Relaxed structures: AlCu

In AlCu, a fraction x of the Cu atoms was replaced by Ni. Every composition used one cell of 10 atoms with 5 of these sites, and the atoms and the lattice relaxed.

AlNi (C2/m), relaxed in PBE:
{"group": "C2/m", "cell": {"a": 11.63, "b": 3.985, "c": 6.656, "beta": 122.54}, "sites": [["Al", "2d", 0, 0.5, 0.5], ["Al", "4i", 0.1271, 0.5, 0.2427], ["Al", "4i", 0.1536, 0, 0.8519], ["Ni", "2a", 0, 0, 0], ["Ni", "4i", 0.1025, 0, 0.4453], ["Ni", "4i", 0.2431, 0.5, 0.7202]]}
